Trigonal RbCrSe2 from first principles

The starting structure is a calculated one from the Alexandria database (agm002207382).

The geometry is from r2SCAN (VASP, 450 eV cutoff) under symmetry constraints. Single-point runs followed with G0W0@r2SCAN (VASP). Values from PBEsol (Quantum ESPRESSO) follow a separate relaxation.

Computing times, on virtual CPUs of a shared Intel Xeon server
Method | k-points | One run
r2SCAN (VASP) | 8×8×4 | not given
r2SCAN (GPAW) | 8×8×4 | 2 min on 6 CPUs
PBEsol (Quantum ESPRESSO) | 8×8×4 | not given
rSCAN (VASP) | 8×8×4 | not given
mBEEF (VASP) | 8×8×4 | not given
HSE06 (VASP) | 5×5×2 | not given
HSEsol (VASP) | 5×5×2 | not given
G0W0@r2SCAN (VASP) | 6×6×2 | not given
PBEsol+DMFT (w2dynamics) | 10×10×4 | not given
One run is the wall time to compute the 4-atom cell from scratch, at fixed geometry with those k-points, plus any analysis of its bands, orbitals and charges, which differs between methods. DMFT's k-points and times are for primitive cells, which can have fewer atoms, and one run covers its bands and all the iterations of its loop.

The G0W0@r2SCAN k-mesh misses a band edge, which was reached by a step of 0.30 eV along the r2SCAN bands. Bulk RbCrSe2 was computed with parallel spins. At its relaxed geometry under PBEsol, the lower of two antiparallel starts ends within 15 meV per magnetic atom, so the true order is left open.

The crystal is trigonal (P-3m1). Its primitive cell in POSCAR format:
RbCrSe2
1.0
3.8441 0 0
-1.9221 3.3291 0
0 0 7.8127
Cr Se Rb
1 2 1
Direct
0 0 0.5
0.3333 0.6667 0.3291
0.6667 0.3333 0.6709
0 0 0

Band gap (eV): r2SCAN gives 1.11, G0W0@r2SCAN gives 2.17, PBEsol gives 0.84
Formation energy (eV/atom): r2SCAN gives −1.075, PBEsol gives −0.757
Spin moment per atom (μB): r2SCAN gives 0.75, PBEsol gives 0.75
Volume per atom (Å³): r2SCAN gives 25.00, PBEsol gives 24.01
Harmonic-mean electron mass (m_e): r2SCAN gives 0.472, PBEsol gives 0.422
Harmonic-mean hole mass (m_e): r2SCAN gives 0.71, PBEsol gives 2.20

In r2SCAN the valence edge is mainly Se p; the conduction edge is mainly Cr d. In GPAW, r2SCAN gives a band gap of 1.20 eV. Dynamical mean-field theory (PBEsol+DMFT in w2dynamics; U = 4.5 eV and J = 0.7 eV on Cr d; a static U of 3 eV on Se p) describes the paramagnet at 600 K. Such results depend on U and J, and a gap is typically 0.6 eV off. The paramagnet is an insulator, whose states are 57% Cr d just below the gap and 52% just above. It has a gap of about 1.2 eV and unscreened d moments of up to 3.3 μB.

At 0 K, the machine-learned potential SevenNet-0 finds no imaginary vibration in a supercell of 16 atoms.